Relaxed structures: Ti2V2C3N

In Ti2V2C3N, one V atom in 8 was replaced by Fe or Sn. All runs used one cell of 32 atoms, in which the atoms and the lattice relaxed.

Fe substituting for V in Ti2V2C3N (R-3m), 1 in 8, relaxed in r2SCAN:
{"group": "R3m", "cell": {"a": 5.963, "c": 28.989}, "sites": [["C", "3a", 0, 0, 0.2473], ["C", "3a", 0, 0, 0.4996], ["C", "3a", 0, 0, 0.7521], ["C", "9b", 0.002, 0.501, 0.7521], ["C", "9b", 0.0068, 0.5034, 0.5011], ["C", "9b", 0.1667, 0.3335, 0.5809], ["Fe", "3a", 0, 0, 0.883], ["N", "3a", 0, 0, 0.9995], ["N", "9b", 0.1669, 0.3337, 0.3329], ["Ti", "3a", 0, 0, 0.3782], ["Ti", "3a", 0, 0, 0.6213], ["Ti", "9b", 0.0002, 0.5001, 0.6224], ["Ti", "9b", 0.0009, 0.5004, 0.3768], ["V", "3a", 0, 0, 0.1229], ["V", "9b", 0.0093, 0.5047, 0.8719], ["V", "9b", 0.1686, 0.3372, 0.4605]]}

Fe substituting for V in Ti2V2C3N (R-3m), 1 in 8, relaxed in PBEsol:
{"group": "R3m", "cell": {"a": 5.916, "c": 28.819}, "sites": [["C", "3a", 0, 0, 0.0003], ["C", "3a", 0, 0, 0.2529], ["C", "3a", 0, 0, 0.7477], ["C", "9b", 0.0004, 0.5002, 0.2528], ["C", "9b", 0.1676, 0.3352, 0.081], ["C", "9b", 0.1709, 0.3417, 0.3322], ["Fe", "3a", 0, 0, 0.6176], ["N", "3a", 0, 0, 0.5005], ["N", "9b", 0.0006, 0.5003, 0.5005], ["Ti", "3a", 0, 0, 0.1222], ["Ti", "3a", 0, 0, 0.8782], ["Ti", "9b", 0.1668, 0.3336, 0.2106], ["Ti", "9b", 0.1668, 0.3337, 0.4568], ["V", "3a", 0, 0, 0.3765], ["V", "9b", 0.0017, 0.5009, 0.3733], ["V", "9b", 0.1702, 0.3405, 0.9609]]}

Fe substituting for V in Ti2V2C3N (R-3m), 1 in 8, relaxed in r2SCAN+SOC:
{"group": "R3m", "cell": {"a": 5.963, "c": 28.988}, "sites": [["C", "3a", 0, 0, 0.2479], ["C", "3a", 0, 0, 0.5004], ["C", "3a", 0, 0, 0.7527], ["C", "9b", 0.0001, 0.5001, 0.7524], ["C", "9b", 0.1677, 0.3353, 0.5812], ["C", "9b", 0.17, 0.3401, 0.8323], ["Fe", "3a", 0, 0, 0.1171], ["N", "3a", 0, 0, 0.0005], ["N", "9b", 0.0004, 0.5002, 0.0004], ["Ti", "3a", 0, 0, 0.3787], ["Ti", "3a", 0, 0, 0.6218], ["Ti", "9b", 0.1668, 0.3336, 0.7109], ["Ti", "9b", 0.1671, 0.3342, 0.9565], ["V", "3a", 0, 0, 0.877], ["V", "9b", 0.0038, 0.5019, 0.8728], ["V", "9b", 0.1713, 0.3425, 0.4614]]}

Fe substituting for V in Ti2V2C3N (R-3m), 1 in 8, relaxed in HSE06:
{"group": "R3m", "cell": {"a": 5.942, "c": 28.657}, "sites": [["C", "3a", 0, 0, 0.2474], ["C", "3a", 0, 0, 0.4996], ["C", "3a", 0, 0, 0.752], ["C", "9b", 0.0016, 0.5008, 0.7523], ["C", "9b", 0.0024, 0.5012, 0.2477], ["C", "9b", 0.007, 0.5035, 0.5011], ["Fe", "3a", 0, 0, 0.8828], ["N", "3a", 0, 0, 0.9994], ["N", "9b", 0.0003, 0.5001, 0.9997], ["Ti", "3a", 0, 0, 0.3787], ["Ti", "3a", 0, 0, 0.6209], ["Ti", "9b", 0.0003, 0.5002, 0.6217], ["Ti", "9b", 0.0014, 0.5007, 0.3772], ["V", "3a", 0, 0, 0.1229], ["V", "9b", 0.0128, 0.5064, 0.8711], ["V", "9b", 0.171, 0.342, 0.4612]]}

Sn substituting for V in Ti2V2C3N (R-3m), 1 in 8, relaxed in r2SCAN:
{"group": "R3m", "cell": {"a": 6.021, "c": 29.359}, "sites": [["C", "3a", 0, 0, 0.2481], ["C", "3a", 0, 0, 0.5003], ["C", "3a", 0, 0, 0.7519], ["C", "9b", 0.0008, 0.5004, 0.2486], ["C", "9b", 0.0117, 0.5059, 0.5018], ["C", "9b", 0.1731, 0.3462, 0.0831], ["N", "3a", 0, 0, 0.9997], ["N", "9b", 0.1673, 0.3346, 0.3329], ["Sn", "3a", 0, 0, 0.1255], ["Ti", "3a", 0, 0, 0.375], ["Ti", "3a", 0, 0, 0.623], ["Ti", "9b", 0.0003, 0.5001, 0.623], ["Ti", "9b", 0.0029, 0.5014, 0.3756], ["V", "3a", 0, 0, 0.8758], ["V", "9b", 0.1685, 0.3369, 0.4599], ["V", "9b", 0.1696, 0.3392, 0.2087]]}

Sn substituting for V in Ti2V2C3N (R-3m), 1 in 8, relaxed in PBEsol:
{"group": "R3m", "cell": {"a": 5.979, "c": 29.17}, "sites": [["C", "3a", 0, 0, 0.0002], ["C", "3a", 0, 0, 0.2521], ["C", "3a", 0, 0, 0.7478], ["C", "9b", 0.0009, 0.5004, 0.7485], ["C", "9b", 0.0125, 0.5063, 0.0021], ["C", "9b", 0.1739, 0.3479, 0.5833], ["N", "3a", 0, 0, 0.4998], ["N", "9b", 0.1674, 0.3347, 0.8328], ["Sn", "3a", 0, 0, 0.6255], ["Ti", "3a", 0, 0, 0.1233], ["Ti", "3a", 0, 0, 0.8742], ["Ti", "9b", 0.0003, 0.5001, 0.1233], ["Ti", "9b", 0.0027, 0.5013, 0.8755], ["V", "3a", 0, 0, 0.376], ["V", "9b", 0.1676, 0.3352, 0.9596], ["V", "9b", 0.1695, 0.339, 0.7087]]}

Sn substituting for V in Ti2V2C3N (R-3m), 1 in 8, relaxed in r2SCAN+SOC:
{"group": "R3m", "cell": {"a": 6.021, "c": 29.361}, "sites": [["C", "3a", 0, 0, 0.0003], ["C", "3a", 0, 0, 0.2519], ["C", "3a", 0, 0, 0.7481], ["C", "9b", 0.0008, 0.5004, 0.7486], ["C", "9b", 0.0117, 0.5058, 0.0018], ["C", "9b", 0.1731, 0.3462, 0.5831], ["N", "3a", 0, 0, 0.4997], ["N", "9b", 0.1673, 0.3346, 0.8329], ["Sn", "3a", 0, 0, 0.6255], ["Ti", "3a", 0, 0, 0.123], ["Ti", "3a", 0, 0, 0.875], ["Ti", "9b", 0.0003, 0.5002, 0.123], ["Ti", "9b", 0.0029, 0.5014, 0.8757], ["V", "3a", 0, 0, 0.3757], ["V", "9b", 0.1684, 0.3369, 0.9599], ["V", "9b", 0.1697, 0.3393, 0.7087]]}

Sn substituting for V in Ti2V2C3N (R-3m), 1 in 8, relaxed in HSE06:
{"group": "R3m", "cell": {"a": 5.988, "c": 29.083}, "sites": [["C", "3a", 0, 0, 0.2522], ["C", "3a", 0, 0, 0.7477], ["C", "3a", 0, 0, 0.9997], ["C", "9b", 0.0134, 0.5067, 0.7504], ["C", "9b", 0.167, 0.3341, 0.585], ["C", "9b", 0.1726, 0.3452, 0.3316], ["N", "3a", 0, 0, 0.5003], ["N", "9b", 0.0015, 0.5007, 0.5005], ["Sn", "3a", 0, 0, 0.3749], ["Ti", "3a", 0, 0, 0.1246], ["Ti", "3a", 0, 0, 0.8778], ["Ti", "9b", 0.1669, 0.3337, 0.2106], ["Ti", "9b", 0.1682, 0.3363, 0.4574], ["V", "3a", 0, 0, 0.6239], ["V", "9b", 0.005, 0.5025, 0.6251], ["V", "9b", 0.0064, 0.5032, 0.3725]]}
